Relaxed structures from a DFT study of interstitial Cl in Si2CN4 (Aea2)

They can include metastable forms and reference structures, such as a clean host or a free molecule. Learned potentials proposed many of the starting structures, and made any amorphous part.

A periodic cell (C12ClN48Si24, charge -1), relaxed in r2SCAN:
85
Lattice="10.9346 0 0 5.4673 -6.963 -7.2743 5.4673 6.963 -7.2743" pbc="T T T"
C 16.394 -0.011 -14.502
C 10.919 -0.005 -14.355
N 13.537 -1.262 -11.882
N 19.391 -1.159 -11.899
C 13.479 -0.054 -11.926
C 19.282 0.04 -11.916
N 13.351 1.143 -11.918
N 19.231 1.248 -11.881
Cl 16.377 0.016 -11.628
Si 13.136 -4.159 -9.704
Si 7.643 -4.127 -9.713
Si 10.386 -2.82 -9.713
Si 15.859 -2.725 -9.681
C 16.386 0.005 -9.686
Si 16.921 2.729 -9.681
Si 11.458 2.811 -9.715
Si 8.715 4.147 -9.701
Si 14.204 4.114 -9.713
C 10.925 -0.006 -9.472
N 10.692 -1.186 -9.437
N 11.157 1.175 -9.444
N 16.177 -1.159 -9.204
N 16.605 1.164 -9.198
N 11.623 -3.753 -8.972
N 17.067 -3.781 -8.975
N 8.878 -3.187 -8.954
N 14.339 -3.189 -8.955
N 7.506 3.184 -8.952
N 12.965 3.178 -8.954
N 10.226 3.741 -8.967
N 15.713 3.778 -8.963
Si 5.978 -4.138 -7.305
Si 11.445 -4.15 -7.307
Si 8.72 -2.818 -7.279
Si 14.174 -2.834 -7.284
Si 7.677 2.821 -7.284
Si 13.127 2.802 -7.279
Si 10.4 4.13 -7.301
Si 15.863 4.128 -7.291
N 11.004 -5.772 -7.219
N 10.848 5.75 -7.206
N 5.631 -5.776 -7.065
N 8.377 -1.187 -7.012
N 13.732 -1.228 -6.976
C 8.223 0.009 -7.037
C 13.624 -0.027 -7.041
N 8.1 1.208 -6.987
N 13.486 1.171 -7.03
N 16.205 5.766 -7.045
N 7.493 -3.784 -6.542
N 12.957 -3.826 -6.54
N 10.238 -3.189 -6.53
N 15.688 -3.2 -6.531
N 6.162 3.186 -6.531
N 11.606 3.161 -6.529
N 8.888 3.813 -6.531
N 14.344 3.774 -6.534
Si 7.643 -4.168 -4.872
Si 13.16 -4.151 -4.856
Si 4.923 -2.819 -4.865
Si 5.983 2.809 -4.864
Si 14.197 4.157 -4.864
Si 10.415 -2.861 -4.844
Si 11.427 2.837 -4.842
Si 8.688 4.14 -4.848
C 5.452 -0.003 -4.652
N 5.346 -1.202 -4.632
N 10.758 -1.209 -4.595
C 10.917 -0.011 -4.612
N 5.556 1.196 -4.604
N 11.075 1.189 -4.571
N 6.139 -3.784 -4.109
N 11.639 -3.829 -4.1
N 8.887 -3.236 -4.111
N 3.399 -3.111 -4.114
N 7.51 3.096 -4.117
N 12.956 3.212 -4.114
N 4.772 3.782 -4.11
N 10.214 3.822 -4.099
N 8.37 -1.21 -2.237
C 2.734 0.009 -2.202
C 8.177 -0.021 -2.208
N 2.533 1.197 -2.221
N 2.939 -1.178 -2.126
N 7.978 1.166 -2.123

A periodic cell (C12ClN48Si24, charge +1), relaxed in r2SCAN:
85
Lattice="10.9346 0 0 5.4673 -6.963 -7.2743 5.4673 6.963 -7.2743" pbc="T T T"
C 10.992 -0.043 -14.357
C 16.315 0.027 -14.251
N 19.413 -1.094 -11.874
C 13.503 -0.156 -11.86
C 19.182 0.089 -11.894
N 13.448 1.044 -11.906
N 18.957 1.271 -11.855
N 13.538 -1.378 -11.759
Si 7.669 -4.07 -9.71
Si 10.405 -2.783 -9.679
Si 15.854 -2.787 -9.714
Si 11.449 2.824 -9.683
Si 16.926 2.875 -9.746
Si 14.178 4.121 -9.714
Si 8.737 4.229 -9.721
C 16.385 0.045 -9.559
Si 13.132 -4.235 -9.502
N 16.172 -1.144 -9.541
N 16.593 1.231 -9.533
N 10.819 -1.184 -9.375
C 10.952 0.014 -9.404
N 11.097 1.208 -9.364
N 17.077 -3.74 -8.963
N 14.333 -3.15 -8.955
N 8.879 -3.113 -8.954
N 7.474 3.314 -8.99
N 10.241 3.825 -8.957
N 15.69 3.787 -8.964
N 11.592 -3.798 -8.94
N 12.962 3.199 -8.939
N 8.082 1.141 -7.551
Si 7.669 2.778 -7.38
Si 5.986 -4.172 -7.303
Si 8.686 -2.808 -7.269
Si 14.203 -2.782 -7.26
C 8.159 -0.032 -7.282
Si 13.152 2.855 -7.267
Si 15.905 4.126 -7.294
Si 10.39 4.157 -7.276
Si 11.422 -4.121 -7.242
N 5.585 -5.802 -7.099
N 11.038 -5.745 -6.956
N 8.235 -1.197 -6.959
N 13.901 -1.149 -6.992
C 13.719 0.043 -7.037
N 13.548 1.235 -7.022
N 5.47 5.714 -7.011
N 10.642 5.798 -6.928
N 7.51 -3.857 -6.534
N 12.957 -3.738 -6.542
N 15.713 -3.208 -6.535
N 10.214 -3.12 -6.534
N 6.156 3.063 -6.542
N 11.631 3.215 -6.528
N 8.87 3.709 -6.538
N 14.383 3.833 -6.526
Si 7.66 -4.234 -4.856
Si 13.132 -4.07 -4.863
Si 4.958 -2.861 -4.863
Si 10.364 -2.775 -4.862
Si 5.83 2.711 -4.894
Si 11.52 2.837 -4.858
Si 8.742 4.1 -4.886
Si 14.227 4.237 -4.86
N 5.417 -1.239 -4.623
N 10.604 -1.118 -4.582
C 5.354 -0.042 -4.619
C 11.005 0.022 -4.611
N 11.374 1.171 -4.584
Cl 8.281 1.288 -4.632
N 5.29 1.171 -4.545
N 6.143 -3.864 -4.105
N 11.619 -3.695 -4.131
N 8.874 -3.247 -4.107
N 3.427 -3.113 -4.118
N 7.555 2.822 -4.105
N 12.997 3.297 -4.1
N 10.224 3.746 -4.112
N 4.828 3.847 -4.103
N 8.358 -1.189 -2.223
N 2.996 -1.094 -2.202
C 2.778 0.09 -2.218
N 2.573 1.275 -2.174
C 8.169 -0.027 -2.004
N 7.984 1.152 -1.762

A periodic cell (C12ClN48Si24, atomic moments summing to 0.8 μB), relaxed in r2SCAN:
85
Lattice="10.9346 0 0 5.4673 -6.963 -7.2743 5.4673 6.963 -7.2743" pbc="T T T"
C 10.986 -0.042 -14.342
C 16.319 0.01 -14.256
N 19.4 -1.095 -11.894
C 13.605 -0.085 -11.893
C 19.172 0.087 -11.898
N 13.494 1.119 -11.885
N 13.713 -1.294 -11.849
N 18.953 1.27 -11.844
Si 7.662 -4.068 -9.704
Si 10.405 -2.788 -9.689
Si 15.839 -2.804 -9.718
Si 11.443 2.834 -9.682
Si 16.91 2.87 -9.737
Si 8.721 4.224 -9.715
Si 14.171 4.162 -9.689
Si 13.107 -4.201 -9.593
C 16.379 0.034 -9.559
N 16.183 -1.158 -9.548
N 16.571 1.224 -9.528
N 10.815 -1.178 -9.4
C 10.95 0.019 -9.422
N 11.098 1.214 -9.377
N 17.072 -3.741 -8.954
N 14.325 -3.154 -8.954
N 8.88 -3.119 -8.953
N 7.453 3.326 -8.977
N 11.577 -3.796 -8.928
N 12.953 3.212 -8.939
N 10.218 3.81 -8.946
N 15.682 3.783 -8.947
N 8.049 1.134 -7.641
Si 7.66 2.764 -7.365
Si 5.983 -4.165 -7.291
Si 8.689 -2.809 -7.273
Si 14.189 -2.795 -7.27
C 8.154 -0.028 -7.339
Si 13.142 2.851 -7.271
Si 10.375 4.134 -7.26
Si 15.898 4.114 -7.272
Si 11.421 -4.134 -7.247
N 5.6 -5.801 -7.079
N 13.548 1.228 -7.054
N 8.248 -1.195 -7.028
N 13.886 -1.158 -6.992
C 13.712 0.035 -7.05
N 5.448 5.716 -7.002
N 10.647 5.781 -6.953
N 11.043 -5.761 -6.945
N 7.501 -3.829 -6.525
N 12.947 -3.74 -6.53
N 15.7 -3.205 -6.531
N 10.207 -3.139 -6.526
N 6.15 3.056 -6.535
N 11.622 3.192 -6.518
N 8.868 3.676 -6.521
N 14.365 3.825 -6.52
Si 13.124 -4.072 -4.854
Si 4.949 -2.832 -4.862
Si 10.364 -2.779 -4.857
Si 8.693 4.054 -4.852
Si 14.217 4.226 -4.852
Si 7.662 -4.189 -4.843
Si 5.905 2.745 -4.848
Si 11.506 2.817 -4.843
Cl 8.352 0.83 -4.713
N 5.397 -1.214 -4.621
N 10.709 -1.148 -4.589
C 5.357 -0.011 -4.61
C 11.07 0.004 -4.61
N 11.461 1.145 -4.574
N 5.293 1.199 -4.538
N 6.136 -3.833 -4.099
N 11.603 -3.722 -4.126
N 8.861 -3.18 -4.092
N 3.418 -3.11 -4.113
N 7.466 3.045 -4.055
N 12.979 3.305 -4.089
N 10.207 3.704 -4.104
N 4.799 3.846 -4.104
N 2.999 -1.092 -2.202
C 2.779 0.092 -2.212
N 2.571 1.276 -2.16
N 8.363 -1.168 -2.127
C 8.164 0.01 -1.989
N 7.964 1.189 -1.774

A periodic cell (C12ClN48Si24, atomic moments summing to 0.8 μB), relaxed in r2SCAN:
85
Lattice="10.9346 0 0 5.4673 -6.963 -7.2743 5.4673 6.963 -7.2743" pbc="T T T"
C 10.931 0.017 -14.331
C 16.381 0.021 -14.302
N 13.809 -1.188 -11.912
C 13.659 0.006 -11.89
C 19.142 0.025 -11.884
N 18.912 1.209 -11.878
N 19.378 -1.156 -11.829
N 13.508 1.2 -11.806
N 10.912 -1.198 -9.895
Si 10.409 -2.817 -9.755
Si 7.686 -4.081 -9.687
Si 13.126 -4.121 -9.685
Si 15.862 -2.785 -9.694
C 10.972 -0.012 -9.739
Si 11.448 2.834 -9.706
Si 16.914 2.86 -9.699
Si 8.724 4.186 -9.692
Si 14.159 4.157 -9.684
C 16.39 0.038 -9.476
N 11.03 1.188 -9.546
N 16.217 -1.155 -9.449
N 16.563 1.231 -9.448
N 11.607 -3.741 -8.936
N 17.095 -3.743 -8.945
N 14.347 -3.15 -8.941
N 8.896 -3.067 -8.949
N 7.492 3.233 -8.948
N 12.953 3.16 -8.936
N 10.238 3.791 -8.938
N 15.686 3.815 -8.949
Si 5.994 -4.132 -7.277
Si 11.429 -4.1 -7.259
Si 8.689 -2.774 -7.256
Si 14.198 -2.796 -7.263
Si 7.644 2.833 -7.284
Si 13.155 2.822 -7.255
Si 10.41 4.14 -7.254
Si 15.858 4.173 -7.274
Cl 10.887 0.05 -7.137
N 7.904 1.18 -7.082
N 5.586 -5.748 -7.037
N 11.037 -5.738 -7.005
N 13.917 -1.155 -6.972
C 8.023 -0.015 -7.035
C 13.805 0.044 -7.022
N 13.733 1.251 -7.011
N 5.341 5.783 -7.017
N 10.789 5.78 -6.997
N 8.103 -1.219 -6.93
N 7.521 -3.832 -6.53
N 12.956 -3.747 -6.519
N 15.712 -3.17 -6.519
N 10.224 -3.094 -6.507
N 11.618 3.134 -6.5
N 6.134 3.194 -6.529
N 8.887 3.764 -6.521
N 14.329 3.863 -6.536
Si 5.995 2.797 -4.865
Si 8.713 4.145 -4.851
Si 14.19 4.166 -4.855
Si 7.668 -4.147 -4.845
Si 13.118 -4.116 -4.844
Si 4.927 -2.822 -4.847
Si 10.375 -2.768 -4.819
Si 11.457 2.825 -4.801
C 5.505 -0.027 -4.614
N 5.726 1.155 -4.625
N 5.295 -1.211 -4.536
N 10.704 -1.143 -4.449
C 10.92 0.048 -4.425
N 11.135 1.23 -4.299
N 6.146 -3.791 -4.105
N 11.605 -3.743 -4.099
N 3.412 -3.163 -4.089
N 8.859 -3.151 -4.087
N 7.494 3.19 -4.09
N 12.966 3.233 -4.085
N 4.735 3.687 -4.117
N 10.23 3.818 -4.097
N 2.928 -1.133 -2.175
C 8.145 0.011 -2.168
C 2.789 0.067 -2.186
N 8.284 -1.187 -2.136
N 7.998 1.209 -2.137
N 2.66 1.267 -2.138

A periodic cell (C24ClN96Si48, charge -1), relaxed in r2SCAN:
169
Lattice="0 -13.9259 0 0 0 -14.5487 10.9346 -6.963 -7.2743" pbc="T T T"
N 10.783 -8.152 -21.561
N 10.243 -17.104 -21.073
Si 7.661 -18.065 -19.406
Si 10.397 -16.745 -19.397
Si 8.741 -9.776 -19.402
C 10.9 -13.924 -19.17
C 8.198 -6.958 -19.165
N 10.752 -15.119 -19.132
N 8.36 -8.152 -19.128
N 8.037 -5.764 -19.14
N 7.524 -10.745 -18.656
N 10.258 -10.13 -18.651
N 8.883 -17.108 -18.647
Si 8.728 -16.744 -16.971
Si 7.678 -11.096 -16.981
Si 4.938 -9.779 -16.979
Si 10.413 -9.784 -16.973
Si 5.997 -4.145 -16.979
N 8.362 -15.115 -16.714
C 8.2 -13.921 -16.744
N 8.041 -12.726 -16.718
N 5.289 -8.152 -16.719
N 10.775 -8.157 -16.696
C 5.467 -6.962 -16.748
C 10.929 -6.962 -16.734
N 5.645 -5.772 -16.718
N 7.505 -17.701 -16.216
N 10.243 -17.106 -16.223
N 6.178 -10.703 -16.234
N 3.43 -10.149 -16.216
N 8.899 -10.143 -16.225
N 4.757 -3.22 -16.234
Si 4.935 -16.748 -14.567
Si 6.001 -11.105 -14.569
Si 7.657 -18.068 -14.536
Si 10.401 -16.749 -14.548
N 5.362 -15.126 -14.481
C 5.469 -13.927 -14.493
N 5.577 -12.728 -14.488
Si 0.532 -11.101 -14.548
Si 3.278 -9.784 -14.536
Si 8.727 -9.79 -14.548
Si 2.208 -4.135 -14.548
N 10.777 -15.124 -14.293
C 0.003 -13.921 -14.319
C 10.931 -13.928 -14.318
N 0.155 -12.726 -14.295
N 2.91 -8.152 -14.283
N 8.343 -8.164 -14.286
C 2.75 -6.957 -14.314
C 8.186 -6.968 -14.314
N 2.591 -5.762 -14.288
N 8.029 -5.773 -14.285
N 6.142 -17.705 -13.788
N 8.886 -17.107 -13.797
N 7.513 -10.767 -13.802
N 2.047 -10.743 -13.797
N 4.792 -10.15 -13.788
N 10.244 -10.139 -13.8
N 0.691 -3.785 -13.8
N 3.422 -3.158 -13.802
Si 8.738 -16.724 -12.123
Si 2.194 -11.128 -12.124
Si 7.703 -11.113 -12.116
Si 4.967 -9.812 -12.102
Si 10.404 -9.773 -12.123
Si 0.531 -4.151 -12.123
Si 5.968 -4.116 -12.102
Si 3.233 -2.814 -12.115
N 2.622 -15.181 -11.878
N 8.499 -15.076 -11.877
C 2.56 -13.974 -11.905
C 8.373 -13.879 -11.904
N 2.426 -12.777 -11.883
N 8.315 -12.672 -11.882
N 10.824 -8.157 -11.874
C 5.466 -6.964 -11.873
N 0.11 -5.766 -11.872
N 5.308 -8.163 -11.848
N 5.624 -5.765 -11.845
Cl 5.464 -13.922 -11.631
N 7.495 -17.66 -11.372
N 10.245 -17.121 -11.369
N 6.186 -10.784 -11.359
N 0.688 -10.728 -11.368
N 3.44 -10.195 -11.372
N 8.88 -10.074 -11.38
N 2.055 -3.852 -11.38
N 4.75 -3.142 -11.359
Si 7.651 -18.037 -9.698
Si 10.402 -16.743 -9.699
Si 4.93 -16.65 -9.672
Si 6.005 -11.201 -9.671
Si 0.531 -11.106 -9.698
Si 3.284 -9.814 -9.699
Si 8.723 -9.754 -9.696
Si 2.212 -4.17 -9.695
C 5.467 -13.925 -9.647
N 2.884 -8.189 -9.455
C 2.727 -6.993 -9.464
C 8.208 -6.931 -9.462
N 8.05 -5.736 -9.451
N 10.794 -15.12 -9.437
N 0.14 -12.729 -9.436
N 8.372 -8.124 -9.412
N 2.563 -5.8 -9.412
N 5.255 -15.088 -9.182
N 5.682 -12.763 -9.18
N 6.138 -17.703 -8.958
N 4.796 -10.149 -8.958
N 10.248 -10.126 -8.954
N 0.687 -3.798 -8.954
N 8.885 -17.081 -8.949
N 2.05 -10.769 -8.949
N 7.527 -10.733 -8.947
N 3.409 -3.191 -8.947
Si 8.726 -16.728 -7.273
Si 2.208 -11.121 -7.272
Si 7.678 -11.106 -7.281
Si 4.945 -9.789 -7.289
Si 10.406 -9.778 -7.276
Si 0.529 -4.146 -7.276
Si 5.989 -4.135 -7.288
Si 3.257 -2.817 -7.282
N 2.844 -15.135 -6.967
N 8.377 -15.106 -6.984
C 2.716 -13.938 -7.016
C 8.219 -13.911 -7.016
N 2.557 -12.743 -6.984
N 8.091 -12.714 -6.967
N 5.3 -8.156 -7.018
C 5.467 -6.962 -7.049
N 0.153 -5.771 -7.011
N 5.633 -5.768 -7.016
N 7.506 -17.699 -6.529
N 0.691 -10.745 -6.524
N 6.169 -10.733 -6.521
N 3.428 -10.15 -6.53
N 8.895 -10.128 -6.526
N 2.04 -3.795 -6.526
N 4.765 -3.19 -6.521
Si 4.927 -16.744 -4.856
Si 6.008 -11.105 -4.856
Si 3.273 -9.784 -4.857
Si 2.194 -4.147 -4.854
Si 0.537 -11.104 -4.848
N 5.306 -15.119 -4.582
C 0.033 -13.925 -4.622
C 5.468 -13.925 -4.618
N 0.181 -12.73 -4.582
N 5.63 -12.73 -4.582
N 2.899 -8.159 -4.59
C 2.738 -6.964 -4.617
N 2.577 -5.77 -4.581
N 6.149 -17.707 -4.103
N 2.051 -10.741 -4.099
N 4.785 -10.143 -4.103
N 0.678 -3.793 -4.102
N 3.411 -3.177 -4.107
Si 2.206 -11.105 -2.423
Si 0.522 -4.14 -2.424
Si 3.257 -2.827 -2.432
N 2.894 -15.123 -2.167
C 2.734 -13.928 -2.195
N 2.571 -12.734 -2.167
C 0.005 -6.961 -2.186
N 0.16 -5.766 -2.147
N 0.69 -10.743 -1.675
N 2.036 -3.781 -1.676

A periodic cell (C24ClN96Si48, charge +1), relaxed in r2SCAN:
169
Lattice="0 -13.9259 0 0 0 -14.5487 10.9346 -6.963 -7.2743" pbc="T T T"
N 10.918 -8.234 -21.494
N 10.262 -17.169 -21.073
Si 7.659 -18.056 -19.405
Si 10.429 -16.844 -19.4
Si 8.758 -9.758 -19.4
C 10.823 -14.022 -19.164
C 8.222 -6.945 -19.17
N 10.865 -15.218 -19.124
N 10.777 -12.807 -19.132
N 8.442 -8.131 -19.134
N 8.005 -5.762 -19.148
N 8.904 -17.124 -18.655
N 10.3 -10.141 -18.652
N 7.537 -10.714 -18.647
Si 8.747 -16.722 -16.991
Si 7.67 -11.089 -16.973
Si 4.942 -9.752 -16.961
Si 10.408 -9.781 -16.965
Si 6.004 -4.117 -16.982
N 8.414 -15.088 -16.765
C 8.227 -13.898 -16.761
N 8.046 -12.708 -16.702
N 10.81 -8.174 -16.696
N 5.309 -8.13 -16.672
C 5.487 -6.938 -16.725
N 5.673 -5.748 -16.715
N 7.513 -17.656 -16.234
N 10.259 -17.089 -16.235
N 6.156 -10.737 -16.223
N 3.426 -10.123 -16.219
N 8.889 -10.116 -16.231
N 4.773 -3.167 -16.224
N 2.59 -5.873 -14.796
Si 2.201 -4.231 -14.655
Si 7.699 -18.029 -14.567
Si 10.414 -16.699 -14.561
Si 0.536 -11.162 -14.575
Si 6.008 -11.129 -14.553
Si 8.708 -9.736 -14.558
Si 4.925 -16.771 -14.544
Si 3.253 -9.83 -14.535
C 2.714 -7.046 -14.543
N 0.139 -12.793 -14.368
N 10.808 -15.068 -14.339
C 5.422 -13.955 -14.28
C 10.906 -13.869 -14.288
N 5.67 -12.776 -14.317
N 8.29 -8.123 -14.3
C 8.204 -6.92 -14.343
N 8.119 -5.718 -14.328
C 0.059 -0.068 -14.326
N 5.163 -15.135 -14.175
N 2.84 -8.208 -14.23
N 6.172 -17.714 -13.807
N 8.898 -17.044 -13.804
N 2.057 -10.85 -13.798
N 7.516 -10.735 -13.804
N 4.773 -10.182 -13.796
N 10.233 -10.047 -13.806
N 0.698 -3.924 -13.815
N 3.409 -3.313 -13.807
Si 0.378 -4.297 -12.173
Si 3.284 -2.914 -12.157
Si 8.75 -16.681 -12.125
Si 2.204 -11.242 -12.126
Si 7.684 -11.06 -12.122
Si 4.918 -9.815 -12.124
Si 10.389 -9.693 -12.13
Si 6.066 -4.188 -12.137
C 10.93 -20.809 -11.873
N 8.381 -15.058 -11.868
C 2.586 -14.128 -11.852
C 8.228 -13.864 -11.878
N 2.517 -12.928 -11.895
N 5.181 -8.158 -11.854
C 5.559 -7.011 -11.896
N 5.908 -5.855 -11.885
Cl 2.833 -5.718 -11.883
N 2.633 -15.349 -11.752
N 8.075 -12.671 -11.825
N 10.761 -8.076 -11.849
N 7.532 -17.645 -11.37
N 10.262 -17.03 -11.371
N 0.696 -10.863 -11.368
N 6.167 -10.726 -11.369
N 3.421 -10.27 -11.37
N 8.88 -10.065 -11.373
N 2.094 -4.183 -11.374
N 4.762 -3.292 -11.389
Si 7.693 -18.021 -9.697
Si 4.926 -16.768 -9.725
Si 10.416 -16.69 -9.689
Si 0.528 -11.138 -9.671
Si 6.019 -11.112 -9.699
Si 3.267 -9.852 -9.706
Si 8.726 -9.735 -9.689
N 5.224 -15.12 -9.559
C 5.449 -13.934 -9.527
N 5.666 -12.751 -9.452
N 2.887 -8.201 -9.493
Si 2.193 -4.278 -9.5
N 10.809 -15.075 -9.393
N 8.359 -8.113 -9.387
C 8.216 -6.915 -9.442
N 8.074 -5.718 -9.433
C 0.005 -0.014 -9.414
N 0.139 -12.745 -9.345
C 2.689 -7.041 -9.273
N 6.161 -17.683 -8.958
N 4.781 -10.167 -8.952
N 10.243 -10.116 -8.954
N 2.485 -5.863 -9.035
N 3.412 -3.215 -8.96
N 8.897 -17.047 -8.941
N 2.047 -10.778 -8.934
N 7.521 -10.724 -8.945
N 0.664 -3.809 -8.932
Si 8.755 -16.731 -7.257
Si 7.683 -11.097 -7.272
Si 4.95 -9.768 -7.284
Si 10.443 -9.818 -7.278
Si 6.001 -4.121 -7.281
Si 3.267 -2.792 -7.279
Si 2.209 -11.083 -7.246
Si 0.491 -4.106 -7.227
N 2.901 -15.09 -7.084
N 5.321 -8.135 -7.065
C 5.476 -6.94 -7.067
C 2.739 -13.896 -7.039
C 8.241 -13.916 -7.012
N 8.037 -12.728 -7.028
N 5.635 -5.746 -7.015
N 8.454 -15.101 -6.93
N 2.579 -12.705 -6.942
N 0.065 -5.705 -6.907
N 7.511 -17.683 -6.53
N 0.693 -10.695 -6.522
N 6.175 -10.715 -6.522
N 8.928 -10.152 -6.517
N 3.435 -10.103 -6.528
N 2.034 -3.745 -6.536
N 4.78 -3.151 -6.538
Si 4.941 -16.702 -4.862
Si 3.287 -9.726 -4.853
Si 2.198 -4.093 -4.856
Si 6.013 -11.066 -4.845
Si 0.541 -11.037 -4.843
N 5.329 -15.079 -4.621
C 5.486 -13.884 -4.622
N 0.167 -12.656 -4.558
N 5.644 -12.69 -4.566
N 2.928 -8.097 -4.599
C 2.745 -6.906 -4.617
N 2.565 -5.714 -4.576
N 6.151 -17.675 -4.108
N 2.06 -10.679 -4.104
N 4.798 -10.094 -4.096
N 0.676 -3.713 -4.136
N 3.421 -3.121 -4.119
Si 0.517 -4.091 -2.473
Si 2.206 -11.067 -2.438
Si 3.272 -2.763 -2.444
N 2.964 -15.062 -2.164
C 2.764 -13.876 -2.204
N 2.575 -12.688 -2.179
C 0.01 -6.916 -2.212
N 0.146 -5.719 -2.241
N 0.691 -10.722 -1.681
N 2.014 -3.687 -1.715

A periodic cell (C24ClN96Si48, atomic moments summing to 0.8 μB), relaxed in r2SCAN:
169
Lattice="0 -13.9259 0 0 0 -14.5487 10.9346 -6.963 -7.2743" pbc="T T T"
N 10.889 -8.213 -21.507
N 10.268 -17.141 -21.073
Si 7.676 -18.054 -19.403
Si 10.436 -16.786 -19.401
Si 8.753 -9.764 -19.404
N 8.38 -8.139 -19.158
C 8.209 -6.946 -19.175
N 10.833 -15.162 -19.129
C 10.832 -13.959 -19.15
N 10.801 -12.749 -19.106
N 8.032 -5.755 -19.134
N 8.912 -17.108 -18.655
N 7.532 -10.728 -18.652
N 10.278 -10.113 -18.659
Si 8.753 -16.717 -16.989
Si 7.674 -11.088 -16.976
Si 4.95 -9.763 -16.971
Si 10.405 -9.765 -16.976
Si 6.012 -4.122 -16.979
N 8.409 -15.086 -16.751
C 8.231 -13.895 -16.753
N 8.052 -12.705 -16.694
N 5.323 -8.14 -16.69
N 10.782 -8.147 -16.699
C 5.505 -6.949 -16.734
N 5.696 -5.759 -16.719
N 7.521 -17.657 -16.234
N 10.266 -17.08 -16.236
N 6.158 -10.744 -16.224
N 3.439 -10.136 -16.228
N 8.883 -10.107 -16.234
N 4.776 -3.187 -16.219
N 2.57 -5.855 -14.88
Si 7.704 -18.033 -14.566
Si 10.422 -16.698 -14.563
Si 0.546 -11.138 -14.565
Si 6.004 -11.132 -14.553
Si 8.71 -9.743 -14.559
C 2.718 -7.021 -14.612
Si 2.198 -4.219 -14.644
Si 4.923 -16.789 -14.534
Si 3.265 -9.811 -14.549
N 0.165 -12.774 -14.35
N 8.141 -5.723 -14.354
N 10.805 -15.069 -14.326
C 5.438 -13.961 -14.295
C 10.916 -13.869 -14.292
N 5.662 -12.775 -14.312
N 2.865 -8.185 -14.321
N 8.3 -8.128 -14.286
C 8.218 -6.925 -14.348
C 0.055 -0.048 -14.322
N 5.207 -15.146 -14.218
N 6.181 -17.726 -13.805
N 8.906 -17.05 -13.806
N 2.063 -10.806 -13.799
N 7.514 -10.739 -13.805
N 4.779 -10.172 -13.798
N 10.232 -10.062 -13.808
N 0.698 -3.902 -13.811
N 3.415 -3.32 -13.8
Si 8.76 -16.685 -12.128
Si 2.225 -11.183 -12.123
Si 7.683 -11.067 -12.123
Si 4.94 -9.798 -12.125
Si 10.387 -9.702 -12.136
Si 0.464 -4.237 -12.129
Si 6.071 -4.192 -12.13
Si 3.256 -2.943 -12.131
Cl 2.931 -6.191 -11.967
C 10.931 -20.814 -11.884
N 2.82 -15.251 -11.85
N 8.412 -15.057 -11.88
C 2.706 -14.043 -11.894
C 8.251 -13.865 -11.887
N 2.589 -12.839 -11.885
N 5.332 -8.176 -11.861
N 10.756 -8.08 -11.862
C 5.659 -7.014 -11.895
N 6.016 -5.863 -11.873
N 8.095 -12.672 -11.831
N 7.539 -17.626 -11.365
N 10.273 -17.035 -11.372
N 0.707 -10.809 -11.375
N 6.158 -10.761 -11.376
N 3.425 -10.178 -11.372
N 8.877 -10.066 -11.377
N 4.769 -3.313 -11.387
N 2.022 -3.941 -11.338
Si 7.703 -18.017 -9.698
Si 4.93 -16.784 -9.731
Si 10.427 -16.686 -9.691
Si 0.544 -11.111 -9.687
Si 6.012 -11.123 -9.701
Si 3.276 -9.789 -9.697
Si 8.721 -9.735 -9.692
N 5.274 -15.136 -9.565
Si 2.181 -4.23 -9.604
C 5.468 -13.946 -9.523
N 10.815 -15.066 -9.403
C 0.004 -13.916 -9.434
N 5.659 -12.758 -9.432
N 0.162 -12.723 -9.379
N 2.919 -8.163 -9.384
N 8.348 -8.111 -9.401
C 8.227 -6.911 -9.448
N 8.113 -5.711 -9.429
C 2.692 -6.988 -9.26
N 2.46 -5.812 -9.064
N 6.173 -17.694 -8.955
N 7.52 -10.729 -8.952
N 4.79 -10.16 -8.956
N 10.236 -10.109 -8.953
N 3.418 -3.207 -8.965
N 8.908 -17.04 -8.942
N 2.059 -10.751 -8.945
N 0.663 -3.779 -8.933
Si 8.759 -16.729 -7.258
Si 2.217 -11.082 -7.263
Si 7.686 -11.097 -7.279
Si 4.957 -9.772 -7.288
Si 10.442 -9.816 -7.269
Si 6.011 -4.13 -7.282
Si 3.275 -2.803 -7.293
Si 0.505 -4.103 -7.248
N 2.924 -15.092 -7.075
C 2.752 -13.899 -7.053
C 5.495 -6.951 -7.055
C 8.238 -13.915 -7.018
N 2.584 -12.707 -6.975
N 8.045 -12.727 -7.036
N 5.343 -8.147 -7.042
N 5.647 -5.756 -7.01
N 8.431 -15.104 -6.937
N 0.084 -5.707 -6.922
N 7.522 -17.691 -6.53
N 0.702 -10.698 -6.527
N 6.175 -10.731 -6.527
N 3.442 -10.109 -6.529
N 8.917 -10.145 -6.525
N 2.037 -3.735 -6.535
N 4.787 -3.164 -6.538
Si 4.946 -16.717 -4.864
Si 3.292 -9.729 -4.857
Si 2.197 -4.09 -4.861
Si 6.013 -11.08 -4.85
Si 0.549 -11.041 -4.849
N 5.336 -15.093 -4.623
C 5.484 -13.897 -4.625
N 0.174 -12.661 -4.569
N 5.633 -12.701 -4.568
N 2.929 -8.099 -4.603
C 2.742 -6.908 -4.622
N 2.558 -5.717 -4.584
N 6.163 -17.68 -4.106
N 2.065 -10.683 -4.108
N 4.802 -10.102 -4.105
N 0.678 -3.708 -4.133
N 3.429 -3.134 -4.116
Si 0.518 -4.076 -2.467
Si 2.211 -11.068 -2.441
Si 3.281 -2.77 -2.44
N 0.142 -5.709 -2.255
N 3.008 -15.057 -2.181
C 2.779 -13.876 -2.211
N 2.562 -12.693 -2.182
C 0.011 -6.905 -2.221
N 0.701 -10.715 -1.679
N 2.004 -3.656 -1.71
